Relaxed structures: Ba3SiO5

In Ba3SiO5, one Si atom in 4 was replaced by Mo or Ru. All runs used one cell of 36 atoms, in which the atoms and the lattice relaxed.

Mo substituting for Si in Ba3SiO5 (I4/mcm), 1 in 4, spin-polarized, relaxed in HSE06:
{"group": "P-42m", "cell": {"a": 7.283, "c": 11.583}, "sites": [["Ba", "2e", 0, 0.5, 0], ["Ba", "2f", 0, 0.5, 0.5], ["Ba", "4n", 0.1803, 0.1803, 0.2554], ["Ba", "4n", 0.3147, 0.3147, 0.7413], ["Mo", "1d", 0.5, 0.5, 0], ["O", "4m", 0, 0.5, 0.2566], ["O", "4n", 0.1271, 0.1271, 0.5848], ["O", "4n", 0.1281, 0.1281, 0.9145], ["O", "4n", 0.3622, 0.3622, 0.1064], ["O", "4n", 0.3729, 0.3729, 0.4148], ["Si", "1a", 0, 0, 0], ["Si", "1b", 0.5, 0.5, 0.5], ["Si", "1c", 0, 0, 0.5]]}

Mo substituting for Si in Ba3SiO5 (I4/mcm), 1 in 4, spin-polarized, relaxed in PBEsol:
{"group": "P-42m", "cell": {"a": 7.191, "c": 11.564}, "sites": [["Ba", "2e", 0, 0.5, 0], ["Ba", "2f", 0, 0.5, 0.5], ["Ba", "4n", 0.1784, 0.1784, 0.2555], ["Ba", "4n", 0.3162, 0.3162, 0.7416], ["Mo", "1d", 0.5, 0.5, 0], ["O", "4m", 0, 0.5, 0.2564], ["O", "4n", 0.1294, 0.1294, 0.5854], ["O", "4n", 0.1305, 0.1305, 0.9139], ["O", "4n", 0.3621, 0.3621, 0.108], ["O", "4n", 0.3706, 0.3706, 0.414], ["Si", "1a", 0, 0, 0], ["Si", "1b", 0.5, 0.5, 0.5], ["Si", "1c", 0, 0, 0.5]]}

Mo substituting for Si in Ba3SiO5 (I4/mcm), 1 in 4, spin-polarized, relaxed in r2SCAN:
{"group": "P-42m", "cell": {"a": 7.277, "c": 11.614}, "sites": [["Ba", "2e", 0, 0.5, 0], ["Ba", "2f", 0, 0.5, 0.5], ["Ba", "4n", 0.1789, 0.1789, 0.2555], ["Ba", "4n", 0.3158, 0.3158, 0.7416], ["Mo", "1d", 0.5, 0.5, 0], ["O", "4m", 0, 0.5, 0.2561], ["O", "4n", 0.1276, 0.1276, 0.5845], ["O", "4n", 0.1284, 0.1284, 0.9147], ["O", "4n", 0.3618, 0.3618, 0.107], ["O", "4n", 0.3725, 0.3725, 0.415], ["Si", "1a", 0, 0, 0], ["Si", "1b", 0.5, 0.5, 0.5], ["Si", "1c", 0, 0, 0.5]]}

Mo substituting for Si in Ba3SiO5 (I4/mcm), 1 in 4, spin-polarized, relaxed in r2SCAN+D3(BJ)-ATM:
{"group": "P-42m", "cell": {"a": 7.247, "c": 11.591}, "sites": [["Ba", "2e", 0, 0.5, 0], ["Ba", "2f", 0, 0.5, 0.5], ["Ba", "4n", 0.1782, 0.1782, 0.2555], ["Ba", "4n", 0.3163, 0.3163, 0.7418], ["Mo", "1d", 0.5, 0.5, 0], ["O", "4m", 0, 0.5, 0.2559], ["O", "4n", 0.128, 0.128, 0.5845], ["O", "4n", 0.1289, 0.1289, 0.9146], ["O", "4n", 0.3612, 0.3612, 0.1068], ["O", "4n", 0.3721, 0.3721, 0.4149], ["Si", "1a", 0, 0, 0], ["Si", "1b", 0.5, 0.5, 0.5], ["Si", "1c", 0, 0, 0.5]]}

Ru substituting for Si in Ba3SiO5 (I4/mcm), 1 in 4, spin-polarized, relaxed in HSE06:
{"group": "P-42m", "cell": {"a": 7.269, "c": 11.581}, "sites": [["Ba", "2e", 0, 0.5, 0], ["Ba", "2f", 0, 0.5, 0.5], ["Ba", "4n", 0.1806, 0.1806, 0.2557], ["Ba", "4n", 0.3164, 0.3164, 0.7432], ["O", "4m", 0, 0.5, 0.2536], ["O", "4n", 0.1271, 0.1271, 0.5851], ["O", "4n", 0.1289, 0.1289, 0.9157], ["O", "4n", 0.3722, 0.3722, 0.1143], ["O", "4n", 0.3723, 0.3723, 0.4152], ["Ru", "1d", 0.5, 0.5, 0], ["Si", "1a", 0, 0, 0], ["Si", "1b", 0.5, 0.5, 0.5], ["Si", "1c", 0, 0, 0.5]]}

Ru substituting for Si in Ba3SiO5 (I4/mcm), 1 in 4, spin-polarized, relaxed in PBEsol:
{"group": "P-42m", "cell": {"a": 7.181, "c": 11.543}, "sites": [["Ba", "2e", 0, 0.5, 0], ["Ba", "2f", 0, 0.5, 0.5], ["Ba", "4n", 0.1787, 0.1787, 0.2557], ["Ba", "4n", 0.3176, 0.3176, 0.7437], ["O", "4m", 0, 0.5, 0.2533], ["O", "4n", 0.1294, 0.1294, 0.5858], ["O", "4n", 0.1312, 0.1312, 0.9149], ["O", "4n", 0.37, 0.37, 0.4143], ["O", "4n", 0.3703, 0.3703, 0.1149], ["Ru", "1d", 0.5, 0.5, 0], ["Si", "1a", 0, 0, 0], ["Si", "1b", 0.5, 0.5, 0.5], ["Si", "1c", 0, 0, 0.5]]}

Ru substituting for Si in Ba3SiO5 (I4/mcm), 1 in 4, spin-polarized, relaxed in r2SCAN:
{"group": "P-42m", "cell": {"a": 7.26, "c": 11.614}, "sites": [["Ba", "2e", 0, 0.5, 0], ["Ba", "2f", 0, 0.5, 0.5], ["Ba", "4n", 0.1792, 0.1792, 0.2558], ["Ba", "4n", 0.3171, 0.3171, 0.7432], ["O", "4m", 0, 0.5, 0.2534], ["O", "4n", 0.1276, 0.1276, 0.5848], ["O", "4n", 0.1293, 0.1293, 0.9158], ["O", "4n", 0.3714, 0.3714, 0.115], ["O", "4n", 0.3718, 0.3718, 0.4154], ["Ru", "1d", 0.5, 0.5, 0], ["Si", "1a", 0, 0, 0], ["Si", "1b", 0.5, 0.5, 0.5], ["Si", "1c", 0, 0, 0.5]]}

Ru substituting for Si in Ba3SiO5 (I4/mcm), 1 in 4, spin-polarized, relaxed in r2SCAN+D3(BJ)-ATM:
{"group": "P-42m", "cell": {"a": 7.234, "c": 11.593}, "sites": [["Ba", "2e", 0, 0.5, 0], ["Ba", "2f", 0, 0.5, 0.5], ["Ba", "4n", 0.1786, 0.1786, 0.2557], ["Ba", "4n", 0.3174, 0.3174, 0.7432], ["O", "4m", 0, 0.5, 0.2533], ["O", "4n", 0.128, 0.128, 0.5847], ["O", "4n", 0.1297, 0.1297, 0.9157], ["O", "4n", 0.3707, 0.3707, 0.1148], ["O", "4n", 0.3715, 0.3715, 0.4153], ["Ru", "1d", 0.5, 0.5, 0], ["Si", "1a", 0, 0, 0], ["Si", "1b", 0.5, 0.5, 0.5], ["Si", "1c", 0, 0, 0.5]]}
